Orthorhombic TaW5As6 from first principles

This crystal was built from NbAs (Cmcm) by replacing Nb by W, then replacing 16.7% of the W by Ta in an ordered pattern.

Structure relaxed by r2SCAN in our DFT code. Also run on that structure: the hybrid HSE06 (our DFT code). Relaxed separately: PBEsol (our DFT code) and the machine-learned potential PET-OMAD-S.

Computing times, on virtual CPUs of a shared AMD EPYC server
Method | k-points | One run
r2SCAN (our DFT code) | 10×10×3 | 2.3 min on 1 CPU
r2SCAN (VASP) | 10×10×3 | not given
PBEsol (our DFT code) | 10×10×3 | 86 s on 1 CPU
MS-B86bl (VASP) | 10×10×3 | not given
HSE06 (our DFT code) | 10×10×3 | 87 s on 12 CPUs
PET-OMAD-S | n/a | under 1 s on 1 CPU
One run is the wall time to compute the 12-atom cell from scratch, at fixed geometry with those k-points, plus any analysis of its bands, orbitals and charges, which differs between methods.

HSE06 tends to make a metal's bands too wide and its moments too large, so a GGA is often nearer to measurement. The density of states is a broadened average over interpolated bands, and can be 20% or more from the value at the Fermi level itself.

The crystal is orthorhombic (Amm2). Its primitive cell in extended XYZ format, in Å:
12
Lattice="1.6368 -4.5425 0 1.6368 4.5425 0 0 0 12.9608" pbc="T T T"
As 1.637 3.092 3.24
As 1.637 -3.013 9.721
As 1.637 -3.275 0.629
As 1.637 3.223 12.279
As 1.637 3.223 7.163
As 1.637 -3.275 5.852
Ta 1.637 -3.447 3.24
W 1.637 3.509 9.721
W 1.637 -0.696 1.219
W 1.637 0.677 11.644
W 1.637 0.677 7.797
W 1.637 -0.696 5.262

Formation energy (eV/atom): r2SCAN gives 0.077, PBEsol gives 0.015, PET-OMAD-S gives 0.012
Volume per atom (Å³): r2SCAN gives 16.06, PBEsol gives 15.79, PET-OMAD-S gives 15.81
Bulk modulus (GPa): PET-OMAD-S gives 202
Density of states within 0.4 eV of E_F (states/eV per atom): r2SCAN gives 0.52, HSE06 gives 0.40, PBEsol gives 0.56

It has no band gap in r2SCAN, and the states at the Fermi level are mainly W d. It has none in HSE06 either.

At 0 K, PET-OMAD-S finds no imaginary vibration in a supercell of 48 atoms. In r2SCAN it is unstable against its elements.